Relaxed structures: Ca2In2Bi3

Films of Ca2In2Bi3 were cut with (001), (100) or (110) faces. Each has the bulk's composition, and bare surfaces. Indices refer to the conventional cell of the ordered crystal (C2/m). On the hexagonal axes of the simpler crystal in which Ca and In aren't told apart, (001) is of the type {0001}. The in-plane lattice was held at the bulk's, and all atoms relaxed.

Ca2In2Bi3 (C2/m), relaxed in PBEsol:
{"group": "C2/m", "cell": {"a": 8.382, "b": 5.089, "c": 10.885, "beta": 104.22}, "sites": [["Bi", "2a", 0, 0, 0], ["Bi", "4i", 0.2261, 0, 0.6931], ["Ca", "4i", 0.1187, 0.5, 0.8632], ["In", "4i", 0.1459, 0, 0.4018]]}

The (001) surface of Ca2In2Bi3 (C2/m), 10.5 Å film, relaxed in r2SCAN:
7
Lattice="4.8974 -0.0271 0 -2.2335 4.3585 0 0 0 21.4777" pbc="T T F"
In 2.58 1.398 6.295
Bi -2.134 4.297 7.344
Ca 0.252 2.83 9.257
Bi 2.659 1.35 10.739
Ca -2.066 4.255 12.221
Bi 0.32 2.788 14.134
In 2.737 1.302 15.182

The (001) surface of Ca2In2Bi3 (C2/m), 10.5 Å film, relaxed in PBEsol:
7
Lattice="4.9029 -0.0284 0 -2.2371 4.3628 0 0 0 21.4777" pbc="T T F"
In 2.555 1.416 6.656
Bi -2.167 4.319 7.77
Ca 0.247 2.835 9.349
Bi 2.661 1.35 10.739
Ca -2.064 4.257 12.128
Bi 0.349 2.772 13.707
In 2.768 1.285 14.821

The (100) surface of Ca2In2Bi3 (C2/m), 8.1 Å film, relaxed in r2SCAN:
14
Lattice="11.4239 0 0 0 5.085 0 0 0 20.6637" pbc="T T F"
In 6.424 2.542 6.546
Bi 9.434 2.542 6.702
Ca 10.678 0 8.151
Bi 1.18 2.542 8.303
Ca 2.959 0 9.26
Bi 5.36 2.542 9.537
In 8.418 2.542 9.477
Bi 9.222 0 11.127
In 6.164 0 11.187
Ca 0.199 2.542 11.404
Bi 1.978 0 12.36
Ca 3.904 2.542 12.512
Bi 5.148 0 13.961
In 8.157 0 14.118

The (100) surface of Ca2In2Bi3 (C2/m), 8.1 Å film, relaxed in PBEsol:
14
Lattice="10.8844 0 0 0 5.0886 0 0 0 20.6637" pbc="T T F"
In 6.29 2.544 6.627
Bi 9.3 2.544 6.612
Ca 10.131 0 8.245
Bi 1.15 2.544 8.296
Ca 2.91 0 9.248
Bi 5.089 2.544 9.477
In 8.121 2.544 9.479
In 5.772 0 11.185
Bi 8.804 0 11.187
Ca 0.098 2.544 11.416
Bi 1.858 0 12.368
Ca 3.762 2.544 12.418
In 7.603 0 14.037
Bi 4.593 0 14.052

The (110) surface of Ca2In2Bi3 (C2/m), 8.7 Å film, relaxed in r2SCAN:
14
Lattice="11.4236 0.052 0 -1.0303 4.7879 0 0 0 20.631" pbc="T T F"
Bi 7.51 4.403 6.989
Ca 1.976 0.769 7.299
In 4.386 3.824 7.31
Bi -0.146 2.82 8.243
In 7.318 1.871 8.504
Bi 4.424 1.34 9.25
Ca 10.435 0.167 9.879
Ca 2.057 3.335 10.752
Bi 8.068 2.161 11.381
In 5.175 1.631 12.127
Bi 1.215 0.629 12.388
Ca 10.516 2.733 13.332
In 7.076 4.465 13.321
Bi 3.952 3.886 13.642

The (110) surface of Ca2In2Bi3 (C2/m), 8.7 Å film, relaxed in PBEsol:
14
Lattice="10.8844 -0.0297 0 -1.016 4.7964 0 0 0 20.631" pbc="T T F"
Bi 7.505 4.102 7.106
Ca 1.814 0.755 7.19
In 4.242 3.781 7.327
Bi -0.289 2.829 8.139
In 7.077 1.563 8.522
Bi 4.143 1.286 9.237
Ca 10.003 0.103 10.044
Ca 1.875 3.31 10.587
Bi 7.735 2.128 11.394
In 4.801 1.85 12.109
Bi 1.283 0.614 12.492
In 6.62 4.429 13.304
Ca 10.064 2.658 13.441
Bi 3.357 4.108 13.525
